Relaxed structures: W5Mo2

One point defect at a time was put into W5Mo2: W-on-Mo antisite; W vacancy (next to 4 Mo and 4 W). The perfect cell has 28 atoms. Its lattice was held, and the atoms relaxed.

W5Mo2 (R-3m), relaxed in PBEsol:
{"group": "R-3m", "cell": {"a": 4.452, "c": 19.069}, "sites": [["Mo", "6c", 0, 0, 0.4286], ["W", "3a", 0, 0, 0], ["W", "6c", 0, 0, 0.1428], ["W", "6c", 0, 0, 0.2856]]}

A neutral W-on-Mo antisite in W5Mo2 (R-3m), 28-atom cell, relaxed in r2SCAN:
{"group": "R3m", "cell": {"a": 8.949, "c": 19.169}, "sites": [["Mo", "3a", 0, 0, 0.4284], ["Mo", "9b", 0.1667, 0.3333, 0.9048], ["Mo", "9b", 0.1667, 0.3334, 0.7619], ["W", "3a", 0, 0, 0.0001], ["W", "3a", 0, 0, 0.1427], ["W", "3a", 0, 0, 0.2855], ["W", "3a", 0, 0, 0.5714], ["W", "3a", 0, 0, 0.7145], ["W", "3a", 0, 0, 0.8573], ["W", "9b", 0, 0.5, 0.7143], ["W", "9b", 0.0001, 0.5001, 0.1428], ["W", "9b", 0.0002, 0.5001, 0.8572], ["W", "9b", 0.1667, 0.3335, 0.3333], ["W", "9b", 0.1668, 0.3335, 0.619]]}

A neutral W-on-Mo antisite in W5Mo2 (R-3m), 28-atom cell, relaxed in PBEsol:
{"group": "R3m", "cell": {"a": 8.903, "c": 19.069}, "sites": [["Mo", "3a", 0, 0, 0.4284], ["Mo", "9b", 0.1667, 0.3333, 0.9048], ["Mo", "9b", 0.1667, 0.3334, 0.7619], ["W", "3a", 0, 0, 0.0001], ["W", "3a", 0, 0, 0.1427], ["W", "3a", 0, 0, 0.2855], ["W", "3a", 0, 0, 0.5714], ["W", "3a", 0, 0, 0.7146], ["W", "3a", 0, 0, 0.8573], ["W", "9b", 0, 0.5, 0.7143], ["W", "9b", 0.0001, 0.5, 0.1428], ["W", "9b", 0.0003, 0.5001, 0.8572], ["W", "9b", 0.1667, 0.3334, 0.3333], ["W", "9b", 0.1668, 0.3336, 0.619]]}

A neutral W vacancy (next to 4 Mo and 4 W) in W5Mo2 (R-3m), 28-atom cell, relaxed in r2SCAN:
{"group": "R3m", "cell": {"a": 8.949, "c": 19.169}, "sites": [["Mo", "3a", 0, 0, 0.0698], ["Mo", "3a", 0, 0, 0.9283], ["Mo", "9b", 0.1669, 0.3339, 0.2628], ["Mo", "9b", 0.1677, 0.3354, 0.4054], ["W", "3a", 0, 0, 0.2138], ["W", "3a", 0, 0, 0.358], ["W", "3a", 0, 0, 0.5012], ["W", "3a", 0, 0, 0.6427], ["W", "9b", 0.0002, 0.5001, 0.7857], ["W", "9b", 0.0003, 0.5002, 0.6419], ["W", "9b", 0.0007, 0.5003, 0.4996], ["W", "9b", 0.0026, 0.5013, 0.3581], ["W", "9b", 0.1681, 0.3361, 0.5467]]}

A neutral W vacancy (next to 4 Mo and 4 W) in W5Mo2 (R-3m), 28-atom cell, relaxed in PBEsol:
{"group": "R3m", "cell": {"a": 8.903, "c": 19.069}, "sites": [["Mo", "3a", 0, 0, 0.0696], ["Mo", "3a", 0, 0, 0.9279], ["Mo", "9b", 0.167, 0.334, 0.2628], ["Mo", "9b", 0.1677, 0.3354, 0.4053], ["W", "3a", 0, 0, 0.2138], ["W", "3a", 0, 0, 0.358], ["W", "3a", 0, 0, 0.5014], ["W", "3a", 0, 0, 0.6432], ["W", "9b", 0.0002, 0.5001, 0.7857], ["W", "9b", 0.0004, 0.5002, 0.6419], ["W", "9b", 0.0009, 0.5005, 0.4996], ["W", "9b", 0.0025, 0.5013, 0.358], ["W", "9b", 0.168, 0.336, 0.5468]]}
